Relaxed structures: Li2CaGeO4

In Li2CaGeO4, every Ge atom was replaced by Si or Pb. Each began in the structure of Li2CaGeO4, and the atoms and the lattice relaxed within its symmetry.

Li2CaGeO4 (I-42m), relaxed in PBEsol (VASP):
{"group": "I-42m", "cell": {"a": 5.126, "c": 6.562}, "sites": [["Ca", "2b", 0, 0, 0.5], ["Ge", "2a", 0, 0, 0], ["Li", "4d", 0, 0.5, 0.25], ["O", "8i", 0.2032, 0.2032, 0.85]]}

Li2CaSiO4 (I-42m), relaxed in PBEsol (VASP):
{"group": "I-42m", "cell": {"a": 5.033, "c": 6.441}, "sites": [["Ca", "2b", 0, 0, 0.5], ["Li", "4d", 0, 0.5, 0.25], ["O", "8i", 0.1919, 0.1919, 0.8563], ["Si", "2a", 0, 0, 0]]}

Li2CaPbO4 (I-42m), held on the lattice of Li2CaGeO4, relaxed in PBEsol (VASP):
{"group": "I-42m", "cell": {"a": 5.126, "c": 6.562}, "sites": [["Ca", "2b", 0, 0, 0.5], ["Li", "4d", 0, 0.5, 0.25], ["O", "8i", 0.235, 0.235, 0.8258], ["Pb", "2a", 0, 0, 0]]}
